Relaxed structures from a DFT study of GaAs (F-43m) with Ge on 3.12% of the As sites (6.9×10²⁰ cm⁻³); periodic array of neutral dopants, at the undoped r2SCAN lattice

They can include metastable forms, forms that only their symmetry keeps from distorting, and reference structures, such as a clean host or a free molecule. Many lattices were held, and may come from another functional.

A doped cell (31 As, 32 Ga and 1 Ge atoms), relaxed in r2SCAN on the undoped crystal's lattice:
64
Lattice="11.336 0 0 0 11.336 0 0 0 11.336" pbc="T T T"
Ga 11.335 0.001 0.01
Ga 2.838 2.83 0
Ga 8.501 2.834 0.009
Ga 5.671 5.666 0.003
Ga 2.832 8.504 0.003
As 1.418 1.428 1.416
As 7.082 1.406 1.414
As 4.252 4.249 1.419
As 9.929 4.254 1.413
As 1.417 7.085 1.419
As 7.087 7.085 1.419
As 4.25 9.92 1.419
As 9.909 9.917 1.416
Ga 2.824 0.002 2.836
Ga 5.678 2.832 2.836
Ga 2.836 5.669 2.837
Ga 8.505 5.659 2.835
Ga 0 8.512 2.836
Ga 5.666 8.501 2.837
Ga 8.525 0.025 2.857
Ga 11.309 2.811 2.857
Ge 9.916 1.419 4.248
As 1.418 4.253 4.24
As 7.082 9.918 4.24
As 4.25 1.417 4.251
As 7.084 4.253 4.262
As 4.251 7.085 4.251
As 9.919 7.086 4.251
As 1.418 9.918 4.262
Ga 11.308 0.028 5.64
Ga 8.527 2.81 5.643
Ga 5.677 0.001 5.668
Ga 2.823 2.834 5.666
Ga -0.001 5.66 5.668
Ga 5.666 5.67 5.665
Ga 2.836 8.5 5.665
Ga 8.501 8.512 5.666
As 1.419 1.406 7.086
As 7.084 1.427 7.087
As 4.251 4.249 7.084
As 9.91 4.251 7.087
As 1.418 7.085 7.085
As 7.087 7.084 7.084
As 4.251 9.919 7.085
As 9.929 9.918 7.085
Ga 2.834 0.002 8.503
Ga 8.504 0 8.493
Ga 0.001 2.831 8.494
Ga 5.666 2.829 8.503
Ga 2.834 5.666 8.501
Ga 8.507 5.669 8.503
Ga 5.67 8.503 8.501
Ga 11.333 8.502 8.502
As 4.25 1.415 9.919
As 9.919 1.417 9.919
As 1.418 4.249 9.919
As 7.085 4.25 9.918
As 4.251 7.085 9.92
As 9.92 7.086 9.918
As 1.416 9.92 9.919
As 7.087 9.919 9.919
Ga 5.666 0.001 11.333
Ga -0.001 5.67 11.333
Ga 8.507 8.499 11.335
